Relaxed structures: Au2CdGeS4

In Au2CdGeS4, every Ge atom was replaced by Si, Sn or Pb. Each began in the structure of Au2CdGeS4, and the atoms and the lattice relaxed within its symmetry.

Au2CdSiS4 (Pmn21), relaxed in PBEsol (VASP):
{"group": "Pmn2_1", "cell": {"a": 7.678, "b": 6.945, "c": 6.437}, "sites": [["Au", "4b", 0.2032, 0.7503, 0.9537], ["Cd", "2a", 0, 0.6417, 0.581], ["S", "2a", 0, 0.2936, 0.6902], ["S", "2a", 0, 0.5874, 0.1673], ["S", "4b", 0.2239, 0.1431, 0.1198], ["Si", "2a", 0, 0.3045, 0.02]]}

Au2CdSnS4 (Pmn21), relaxed in PBEsol (VASP):
{"group": "Pmn2_1", "cell": {"a": 7.949, "b": 7.172, "c": 6.618}, "sites": [["Au", "4b", 0.1966, 0.758, 0.9554], ["Cd", "2a", 0, 0.6562, 0.5856], ["S", "2a", 0, 0.3113, 0.6515], ["S", "2a", 0, 0.6204, 0.1794], ["S", "4b", 0.2408, 0.1318, 0.1313], ["Sn", "2a", 0, 0.312, 0.0157]]}

Au2CdPbS4 (Pmn21), relaxed in PBEsol (VASP):
{"group": "Pmn2_1", "cell": {"a": 7.272, "b": 7.151, "c": 7.38}, "sites": [["Au", "4b", 0.19, 0.7436, 0.9666], ["Cd", "2a", 0, 0.6776, 0.5465], ["Pb", "2a", 0, 0.2764, 0.9908], ["S", "2a", 0, 0.3258, 0.5743], ["S", "2a", 0, 0.6106, 0.1885], ["S", "4b", 0.2397, 0.886, 0.6861]]}

Au2CdSnS4 (Pmn21), held on the lattice of Au2CdGeS4, relaxed in r2SCAN (VASP):
{"group": "Pmn2_1", "cell": {"a": 7.874, "b": 7.203, "c": 6.587}, "sites": [["Au", "4b", 0.1938, 0.7523, 0.9532], ["Cd", "2a", 0, 0.6518, 0.5824], ["S", "2a", 0, 0.3085, 0.6558], ["S", "2a", 0, 0.6069, 0.1809], ["S", "4b", 0.2432, 0.1274, 0.1312], ["Sn", "2a", 0, 0.3013, 0.0177]]}

Au2CdSnS4 (Pmn21), held on the lattice of Au2CdGeS4, relaxed in PBEsol (VASP):
{"group": "Pmn2_1", "cell": {"a": 7.761, "b": 7.031, "c": 6.485}, "sites": [["Au", "4b", 0.1979, 0.7612, 0.9592], ["Cd", "2a", 0, 0.6555, 0.589], ["S", "2a", 0, 0.3048, 0.6439], ["S", "2a", 0, 0.6101, 0.1846], ["S", "4b", 0.2446, 0.1191, 0.128], ["Sn", "2a", 0, 0.3017, 0.0136]]}
